Computed properties of RbLiIBr (R3m)

RbLiIBr was derived from RbLiClBr (R3m; itself made from LiCl by substitution) by replacing Cl by I.

The geometry is from PBEsol (ABINIT, 22 Ha cutoff) under symmetry constraints. Single-point runs followed with the hybrid B3LYP (VASP). Values from the machine-learned potential SevenNet-l3i5+D3(BJ) follow a separate relaxation.

Computing times, on virtual CPUs of a shared Intel Xeon (Granite Rapids) server
Method | k-points | One run
PBEsol (ABINIT) | 7×7×7 | 4.3 min on 2 CPUs
r2SCAN+D4 (our DFT code) | 7×7×7 | not given
B3LYP (VASP) | 4×4×4 | not given
SevenNet-l3i5+D3(BJ) | n/a | under 1 s on 1 CPU
One run is the wall time to compute the 4-atom cell from scratch, at fixed geometry with those k-points, plus any analysis of its bands, orbitals and charges, which differs between methods.

A machine-learned potential finds that this structure, once disturbed, distorts and gains at least 46 meV per atom. Spin-orbit coupling is left out of the properties listed below, though the crystal holds I. The formation energy's elemental references include the Br2 molecule and the I2 molecule.

The crystal is trigonal (R3m). Its primitive cell in POSCAR format:
RbLiIBr
1.0
2.2094 3.8269 0
-2.2094 3.8269 0
0 -2.5512 7.6711
Li I Br Rb
1 1 1 1
Direct
0.9969 0.9969 0.9906
0.7309 0.7309 0.1926
0.2663 0.2663 0.7988
0.506 0.506 0.518

Rb has 3 Br at 3.34 and 3 I at 3.57 Å; Li has 3 Br at 2.95 and 3 I at 2.98 Å.

At 0 K, SevenNet-l3i5+D3(BJ) finds it unstable against strain.

Band gap (eV): PBEsol gives 3.46, B3LYP gives 5.02
Formation energy (eV/atom): PBEsol gives −1.577, SevenNet-l3i5+D3(BJ) gives −1.675
Volume per atom (Å³): PBEsol gives 32.43, SevenNet-l3i5+D3(BJ) gives 32.26

In PBEsol the gap is direct; the valence edge is mainly I p; the conduction edge is mainly Rb s and Li s. RPBE in our DFT code disagrees on the volume per atom, giving 37.88 Å³.